Relaxed structures: Zr3Te

In Zr3Te, one Te atom in 8 was replaced by P, S or Se. All runs used one cell of 32 atoms, in which the atoms and the lattice relaxed.

Zr3Te (P4/mmm), relaxed in r2SCAN:
{"group": "P4/mmm", "cell": {"a": 3.742, "c": 6.444}, "sites": [["Te", "1b", 0, 0, 0.5], ["Zr", "1a", 0, 0, 0], ["Zr", "2h", 0.5, 0.5, 0.2577]]}

Zr3Te (P4/mmm), relaxed in PBEsol:
{"group": "P4/mmm", "cell": {"a": 3.7, "c": 6.331}, "sites": [["Te", "1b", 0, 0, 0.5], ["Zr", "1a", 0, 0, 0], ["Zr", "2h", 0.5, 0.5, 0.2567]]}

Zr3Te (P4/mmm), relaxed in r2SCAN+SOC:
{"group": "P4/mmm", "cell": {"a": 3.741, "c": 6.445}, "sites": [["Te", "1b", 0, 0, 0.5], ["Zr", "1a", 0, 0, 0], ["Zr", "2h", 0.5, 0.5, 0.2577]]}

Zr3Te (P4/mmm), relaxed in HISS:
{"group": "P4/mmm", "cell": {"a": 3.708, "c": 6.488}, "sites": [["Te", "1b", 0, 0, 0.5], ["Zr", "1a", 0, 0, 0], ["Zr", "2h", 0.5, 0.5, 0.2616]]}

Zr3Te (P4/mmm), relaxed in HSE06:
{"group": "P4/mmm", "cell": {"a": 3.716, "c": 6.451}, "sites": [["Te", "1b", 0, 0, 0.5], ["Zr", "1a", 0, 0, 0], ["Zr", "2h", 0.5, 0.5, 0.2599]]}

P substituting for Te in Zr3Te (P4/mmm), 1 in 8, relaxed in r2SCAN:
{"group": "I4/mmm", "cell": {"a": 10.515, "c": 12.853}, "sites": [["P", "2b", 0, 0, 0.5], ["Te", "2a", 0, 0, 0], ["Te", "4c", 0, 0.5, 0], ["Te", "8h", 0.2487, 0.2487, 0], ["Zr", "4d", 0, 0.5, 0.25], ["Zr", "4e", 0, 0, 0.2508], ["Zr", "8f", 0.25, 0.25, 0.25], ["Zr", "16n", 0, 0.2408, 0.3823], ["Zr", "16n", 0, 0.2501, 0.1213]]}

P substituting for Te in Zr3Te (P4/mmm), 1 in 8, relaxed in PBEsol:
{"group": "I4/mmm", "cell": {"a": 10.395, "c": 12.628}, "sites": [["P", "2b", 0, 0, 0.5], ["Te", "2a", 0, 0, 0], ["Te", "4c", 0, 0.5, 0], ["Te", "8h", 0.2482, 0.2482, 0], ["Zr", "4d", 0, 0.5, 0.25], ["Zr", "4e", 0, 0, 0.2517], ["Zr", "8f", 0.25, 0.25, 0.25], ["Zr", "16n", 0, 0.2406, 0.3824], ["Zr", "16n", 0, 0.2502, 0.122]]}

P substituting for Te in Zr3Te (P4/mmm), 1 in 8, relaxed in r2SCAN+SOC:
{"group": "I4/mmm", "cell": {"a": 10.513, "c": 12.855}, "sites": [["P", "2b", 0, 0, 0.5], ["Te", "2a", 0, 0, 0], ["Te", "4c", 0, 0.5, 0], ["Te", "8h", 0.2486, 0.2486, 0], ["Zr", "4d", 0, 0.5, 0.25], ["Zr", "4e", 0, 0, 0.2509], ["Zr", "8f", 0.25, 0.25, 0.25], ["Zr", "16n", 0, 0.2408, 0.3823], ["Zr", "16n", 0, 0.2501, 0.1214]]}

P substituting for Te in Zr3Te (P4/mmm), 1 in 8, relaxed in HSE06:
{"group": "I4/mmm", "cell": {"a": 10.44, "c": 12.885}, "sites": [["P", "2b", 0, 0, 0.5], ["Te", "2a", 0, 0, 0], ["Te", "4c", 0, 0.5, 0], ["Te", "8h", 0.2485, 0.2485, 0], ["Zr", "4d", 0, 0.5, 0.25], ["Zr", "4e", 0, 0, 0.2503], ["Zr", "8f", 0.25, 0.25, 0.25], ["Zr", "16n", 0, 0.2409, 0.3833], ["Zr", "16n", 0, 0.2503, 0.1199]]}

S substituting for Te in Zr3Te (P4/mmm), 1 in 8, relaxed in r2SCAN:
{"group": "I4/mmm", "cell": {"a": 10.514, "c": 12.87}, "sites": [["S", "2b", 0, 0, 0.5], ["Te", "2a", 0, 0, 0], ["Te", "4c", 0, 0.5, 0], ["Te", "8h", 0.2497, 0.2497, 0], ["Zr", "4d", 0, 0.5, 0.25], ["Zr", "4e", 0, 0, 0.2491], ["Zr", "8f", 0.25, 0.25, 0.25], ["Zr", "16n", 0, 0.2424, 0.3808], ["Zr", "16n", 0, 0.2504, 0.1214]]}

S substituting for Te in Zr3Te (P4/mmm), 1 in 8, relaxed in PBEsol:
{"group": "I4/mmm", "cell": {"a": 10.394, "c": 12.648}, "sites": [["S", "2b", 0, 0, 0.5], ["Te", "2a", 0, 0, 0], ["Te", "4c", 0, 0.5, 0], ["Te", "8h", 0.2491, 0.2491, 0], ["Zr", "4d", 0, 0.5, 0.25], ["Zr", "4e", 0, 0, 0.2503], ["Zr", "8f", 0.25, 0.25, 0.25], ["Zr", "16n", 0, 0.2421, 0.3809], ["Zr", "16n", 0, 0.2504, 0.1221]]}

S substituting for Te in Zr3Te (P4/mmm), 1 in 8, relaxed in r2SCAN+SOC:
{"group": "I4/mmm", "cell": {"a": 10.513, "c": 12.869}, "sites": [["S", "2b", 0, 0, 0.5], ["Te", "2a", 0, 0, 0], ["Te", "4c", 0, 0.5, 0], ["Te", "8h", 0.2497, 0.2497, 0], ["Zr", "4d", 0, 0.5, 0.25], ["Zr", "4e", 0, 0, 0.2491], ["Zr", "8f", 0.25, 0.25, 0.25], ["Zr", "16n", 0, 0.2424, 0.3808], ["Zr", "16n", 0, 0.2505, 0.1214]]}

S substituting for Te in Zr3Te (P4/mmm), 1 in 8, relaxed in HSE06:
{"group": "I4/mmm", "cell": {"a": 10.441, "c": 12.894}, "sites": [["S", "2b", 0, 0, 0.5], ["Te", "2a", 0, 0, 0], ["Te", "4c", 0, 0.5, 0], ["Te", "8h", 0.2494, 0.2494, 0], ["Zr", "4d", 0, 0.5, 0.25], ["Zr", "4e", 0, 0, 0.2485], ["Zr", "8f", 0.25, 0.25, 0.25], ["Zr", "16n", 0, 0.2423, 0.3818], ["Zr", "16n", 0, 0.2507, 0.1201]]}

Se substituting for Te in Zr3Te (P4/mmm), 1 in 8, relaxed in r2SCAN:
{"group": "I4/mmm", "cell": {"a": 10.539, "c": 12.876}, "sites": [["Se", "2b", 0, 0, 0.5], ["Te", "2a", 0, 0, 0], ["Te", "4c", 0, 0.5, 0], ["Te", "8h", 0.2499, 0.2499, 0], ["Zr", "4d", 0, 0.5, 0.25], ["Zr", "4e", 0, 0, 0.2494], ["Zr", "8f", 0.25, 0.25, 0.25], ["Zr", "16n", 0, 0.2453, 0.38], ["Zr", "16n", 0, 0.2503, 0.1214]]}

Se substituting for Te in Zr3Te (P4/mmm), 1 in 8, relaxed in PBEsol:
{"group": "I4/mmm", "cell": {"a": 10.419, "c": 12.654}, "sites": [["Se", "2b", 0, 0, 0.5], ["Te", "2a", 0, 0, 0], ["Te", "4c", 0, 0.5, 0], ["Te", "8h", 0.2496, 0.2496, 0], ["Zr", "4d", 0, 0.5, 0.25], ["Zr", "4e", 0, 0, 0.2502], ["Zr", "8f", 0.25, 0.25, 0.25], ["Zr", "16n", 0, 0.2453, 0.3798], ["Zr", "16n", 0, 0.2502, 0.122]]}

Se substituting for Te in Zr3Te (P4/mmm), 1 in 8, relaxed in r2SCAN+SOC:
{"group": "I4/mmm", "cell": {"a": 10.538, "c": 12.876}, "sites": [["Se", "2b", 0, 0, 0.5], ["Te", "2a", 0, 0, 0], ["Te", "4c", 0, 0.5, 0], ["Te", "8h", 0.2499, 0.2499, 0], ["Zr", "4d", 0, 0.5, 0.25], ["Zr", "4e", 0, 0, 0.2494], ["Zr", "8f", 0.25, 0.25, 0.25], ["Zr", "16n", 0, 0.2453, 0.38], ["Zr", "16n", 0, 0.2504, 0.1214]]}

Se substituting for Te in Zr3Te (P4/mmm), 1 in 8, relaxed in HISS:
{"group": "I4/mmm", "cell": {"a": 10.441, "c": 12.979}, "sites": [["Se", "2b", 0, 0, 0.5], ["Te", "2a", 0, 0, 0], ["Te", "4c", 0, 0.5, 0], ["Te", "8h", 0.2499, 0.2499, 0], ["Zr", "4d", 0, 0.5, 0.25], ["Zr", "4e", 0, 0, 0.2484], ["Zr", "8f", 0.25, 0.25, 0.25], ["Zr", "16n", 0, 0.2454, 0.3816], ["Zr", "16n", 0, 0.2504, 0.1193]]}

Se substituting for Te in Zr3Te (P4/mmm), 1 in 8, relaxed in HSE06:
{"group": "I4/mmm", "cell": {"a": 10.466, "c": 12.897}, "sites": [["Se", "2b", 0, 0, 0.5], ["Te", "2a", 0, 0, 0], ["Te", "4c", 0, 0.5, 0], ["Te", "8h", 0.2497, 0.2497, 0], ["Zr", "4d", 0, 0.5, 0.25], ["Zr", "4e", 0, 0, 0.2491], ["Zr", "8f", 0.25, 0.25, 0.25], ["Zr", "16n", 0, 0.2453, 0.3811], ["Zr", "16n", 0, 0.2505, 0.1201]]}
